Relaxed structures: HfZrN2

The amount of W in HfZrN2 was varied, by putting it in place of one Hf atom in cells of 32 and 16 atoms. In each cell the atoms and the lattice relaxed.

W substituting for Hf in HfZrN2 (Pmma), 12.5% W, relaxed in PBEsol (VASP):
{"group": "Fmm2", "cell": {"a": 10.848, "b": 12.492, "c": 10.817}, "sites": [["Hf", "4a", 0, 0, 0.7076], ["Hf", "8b", 0.25, 0.25, 0.0415], ["Hf", "8c", 0, 0.2479, 0.2095], ["Hf", "8d", 0.2488, 0, 0.5414], ["N", "8d", 0.1235, 0, 0.3705], ["N", "8d", 0.1249, 0, 0.8761], ["N", "16e", 0.1238, 0.1218, 0.1271], ["N", "16e", 0.1246, 0.1258, 0.6242], ["N", "16e", 0.1249, 0.2499, 0.3755], ["W", "4a", 0, 0, 0.2089], ["Zr", "8c", 0, 0.1233, 0.9599], ["Zr", "8c", 0, 0.1246, 0.4557], ["Zr", "16e", 0.2486, 0.125, 0.7918]]}

W substituting for Hf in HfZrN2 (Pmma), 25% W, relaxed in PBEsol (VASP):
{"group": "Fmm2", "cell": {"a": 6.199, "b": 10.893, "c": 10.744}, "sites": [["Hf", "4a", 0, 0, 0.2907], ["Hf", "8c", 0, 0.2497, 0.4586], ["N", "8c", 0, 0.123, 0.6284], ["N", "8c", 0, 0.1251, 0.1244], ["N", "16e", 0.2434, 0.1235, 0.8736], ["W", "4a", 0, 0, 0.7909], ["Zr", "8b", 0.25, 0.25, 0.2086], ["Zr", "8d", 0.2489, 0, 0.0421]]}

W substituting for Hf in HfZrN2 (Pmma), 25% W, relaxed in r2SCAN (VASP):
{"group": "Fmm2", "cell": {"a": 6.23, "b": 10.985, "c": 10.799}, "sites": [["Hf", "4a", 0, 0, 0.2909], ["Hf", "8c", 0, 0.2495, 0.9584], ["N", "8c", 0, 0.1235, 0.6277], ["N", "8c", 0, 0.1248, 0.1244], ["N", "16e", 0.2443, 0.1239, 0.874], ["W", "4a", 0, 0, 0.7908], ["Zr", "8b", 0.25, 0.25, 0.2088], ["Zr", "8d", 0.2495, 0, 0.042]]}
